Relaxed structures: Fe3Al2Si3

In Fe3Al2Si3, one Fe atom in 12 (12-fold site) was replaced by Hf or Ta. All runs used one cell of 32 atoms, in which the atoms and the lattice relaxed.

Hf substituting for Fe (12-fold site) in Fe3Al2Si3 (P-1), 1 in 12, relaxed in r2SCAN:
32
Lattice="-3.4055 -6.307 0.0713 2.4737 -1.9652 6.883 -5.7931 6.2675 0.0413" pbc="T T T"
Al -2.459 -2.22 0.295
Hf -3.672 -4.588 0.41
Fe -4.463 1.872 0.421
Al -6.96 -2.246 0.601
Si -5.666 -0.104 0.841
Si -1.139 -0.458 1.129
Fe -3.428 -0.311 1.708
Fe -7.993 -0.33 1.764
Al -5.728 3.398 1.91
Al -4.533 -2.606 2.029
Si -3.269 1.906 2.404
Si -2.073 -4.36 2.488
Fe -5.581 1.017 2.899
Fe -0.998 0.971 3.045
Si -6.771 -1.219 3.365
Si -2.209 -1.167 3.38
Si 0.122 -0.951 3.574
Si -4.498 -0.747 3.79
Fe -5.642 -2.997 4.112
Fe -1.03 -2.976 4.1
Si -3.348 -3.766 4.518
Si -4.53 2.459 4.528
Al -0.943 -5.349 4.927
Al -2.405 0.872 5.033
Fe 1.32 -1.649 5.306
Fe -3.236 -1.683 5.366
Al -0.018 0.398 5.781
Si -5.485 -2.036 6.188
Si -0.968 -1.886 6.234
Fe -2.25 -3.857 6.573
Al -4.318 0.102 6.636
Fe -3.425 2.436 6.574

Hf substituting for Fe (12-fold site) in Fe3Al2Si3 (P-1), 1 in 12, relaxed in PBEsol:
32
Lattice="-3.4128 -6.3273 0.053 2.4686 -1.9463 6.8522 -5.7641 6.2656 0.0517" pbc="T T T"
Al -2.443 -2.239 0.319
Hf -3.71 -4.552 0.421
Fe -4.434 1.854 0.417
Al -6.951 -2.268 0.558
Si -5.65 -0.118 0.841
Si -1.142 -0.43 1.068
Fe -7.98 -0.34 1.723
Fe -3.427 -0.324 1.695
Al -5.687 3.394 1.913
Al -4.523 -2.57 2.046
Si -3.223 1.893 2.379
Si -2.071 -4.372 2.469
Fe -5.568 1.02 2.882
Fe -0.977 0.989 3.016
Si -6.747 -1.242 3.325
Si -2.208 -1.196 3.344
Si 0.127 -0.939 3.566
Si -4.489 -0.709 3.806
Fe -5.645 -3.023 4.089
Fe -1.018 -2.972 4.079
Si -3.367 -3.759 4.492
Si -4.512 2.466 4.507
Al -0.944 -5.355 4.89
Al -2.402 0.867 4.998
Fe 1.331 -1.644 5.316
Fe -3.232 -1.683 5.351
Al -0.021 0.401 5.75
Si -5.511 -2.035 6.153
Si -0.96 -1.892 6.197
Fe -2.237 -3.88 6.529
Fe -3.409 2.429 6.548
Al -4.305 0.102 6.623

Hf substituting for Fe (12-fold site) in Fe3Al2Si3 (P-1), 1 in 12, relaxed in r2SCAN+rVV10:
32
Lattice="-3.4002 -6.2963 0.068 2.4694 -1.9582 6.8698 -5.7807 6.2551 0.0432" pbc="T T T"
Al -2.454 -2.219 0.296
Hf -3.672 -4.577 0.408
Fe -4.453 1.867 0.421
Al -6.947 -2.245 0.594
Si -5.657 -0.106 0.839
Si -1.137 -0.457 1.124
Fe -3.423 -0.313 1.703
Fe -7.978 -0.329 1.754
Al -5.712 3.393 1.909
Al -4.525 -2.598 2.028
Si -3.258 1.903 2.398
Si -2.07 -4.349 2.48
Fe -5.572 1.017 2.891
Fe -0.995 0.973 3.037
Si -6.757 -1.218 3.353
Si -2.205 -1.17 3.37
Si 0.123 -0.945 3.568
Si -4.491 -0.739 3.788
Fe -5.633 -2.992 4.105
Fe -1.025 -2.969 4.094
Si -3.344 -3.757 4.509
Si -4.52 2.454 4.519
Al -0.94 -5.339 4.915
Al -2.403 0.869 5.021
Fe 1.32 -1.644 5.297
Fe -3.228 -1.677 5.358
Al -0.019 0.4 5.771
Si -5.478 -2.029 6.174
Si -0.961 -1.881 6.222
Fe -2.244 -3.85 6.559
Al -4.31 0.103 6.629
Fe -3.416 2.432 6.563

Ta substituting for Fe (12-fold site) in Fe3Al2Si3 (P-1), 1 in 12, spin-polarized, relaxed in r2SCAN (doubtful):
32
Lattice="-3.4516 -6.2554 0.1053 2.4816 -1.9724 6.8655 -5.8611 6.2115 0.0371" pbc="T T T"
Ta -3.435 -4.612 0.369
Al -2.488 -2.196 0.358
Fe -4.55 1.857 0.429
Al -7.096 -2.206 0.722
Si -5.763 -0.083 0.844
Si -1.304 -0.261 0.97
Fe -3.531 -0.325 1.686
Fe -8.116 -0.31 1.808
Al -5.858 3.408 1.911
Al -4.602 -2.789 1.968
Si -3.393 1.858 2.423
Si -2.122 -4.314 2.524
Fe -5.666 0.996 2.915
Fe -1.067 0.964 2.939
Si -2.248 -1.146 3.336
Si -6.889 -1.217 3.395
Si 0.088 -0.865 3.636
Si -4.575 -0.842 3.719
Fe -5.734 -3.013 4.095
Fe -1.077 -2.951 4.097
Si -4.61 2.403 4.542
Si -3.43 -3.869 4.577
Al -1.029 -5.306 4.949
Al -2.264 0.873 5.056
Fe -3.28 -1.725 5.325
Fe 1.329 -1.61 5.331
Si -5.438 -2.092 6.171
Si -1.095 -1.915 6.197
Al 0.097 0.283 6.242
Al -4.348 0.153 6.439
Fe -2.325 -3.852 6.589
Fe -3.48 2.441 6.565

Ta substituting for Fe (12-fold site) in Fe3Al2Si3 (P-1), 1 in 12, spin-polarized, relaxed in PBEsol:
32
Lattice="-3.4455 -6.2449 0.0989 2.4786 -1.963 6.8533 -5.832 6.1907 0.0317" pbc="T T T"
Ta -3.434 -4.596 0.365
Al -2.477 -2.196 0.353
Fe -4.527 1.845 0.423
Al -7.075 -2.201 0.69
Si -5.751 -0.083 0.848
Si -1.275 -0.273 0.984
Fe -3.52 -0.329 1.675
Fe -8.09 -0.317 1.792
Al -5.811 3.404 1.91
Al -4.576 -2.769 1.976
Si -3.357 1.845 2.406
Si -2.108 -4.309 2.507
Fe -5.646 0.997 2.902
Fe -1.052 0.975 2.926
Si -2.24 -1.176 3.305
Si -6.866 -1.253 3.361
Si 0.093 -0.841 3.643
Si -4.56 -0.811 3.731
Fe -5.714 -3.024 4.085
Fe -1.061 -2.95 4.079
Si -4.593 2.406 4.527
Si -3.429 -3.855 4.565
Al -1.037 -5.313 4.927
Al -2.261 0.849 5.027
Fe -3.257 -1.722 5.311
Fe 1.33 -1.599 5.327
Si -5.43 -2.086 6.14
Si -1.066 -1.915 6.168
Al 0.098 0.279 6.233
Al -4.323 0.148 6.436
Fe -3.459 2.435 6.546
Fe -2.313 -3.844 6.575

Ta substituting for Fe (12-fold site) in Fe3Al2Si3 (P-1), 1 in 12, spin-polarized, relaxed in r2SCAN+rVV10 (doubtful):
32
Lattice="-3.4451 -6.2449 0.1039 2.4767 -1.9677 6.8529 -5.8466 6.1992 0.0368" pbc="T T T"
Ta -3.429 -4.601 0.368
Al -2.482 -2.191 0.353
Fe -4.539 1.853 0.428
Al -7.081 -2.203 0.717
Si -5.754 -0.084 0.843
Si -1.299 -0.261 0.969
Fe -3.525 -0.326 1.682
Fe -8.099 -0.311 1.803
Al -5.842 3.404 1.909
Al -4.59 -2.781 1.966
Si -3.38 1.855 2.416
Si -2.117 -4.306 2.517
Fe -5.654 0.995 2.906
Fe -1.065 0.965 2.931
Si -2.243 -1.151 3.324
Si -6.873 -1.222 3.385
Si 0.088 -0.859 3.633
Si -4.565 -0.834 3.717
Fe -5.72 -3.011 4.09
Fe -1.073 -2.947 4.09
Si -4.598 2.396 4.533
Si -3.424 -3.863 4.568
Al -1.029 -5.3 4.937
Al -2.26 0.866 5.043
Fe -3.27 -1.721 5.315
Fe 1.327 -1.609 5.323
Si -5.427 -2.087 6.159
Si -1.088 -1.911 6.185
Al 0.097 0.283 6.232
Al -4.337 0.153 6.429
Fe -2.319 -3.844 6.576
Fe -3.469 2.436 6.553
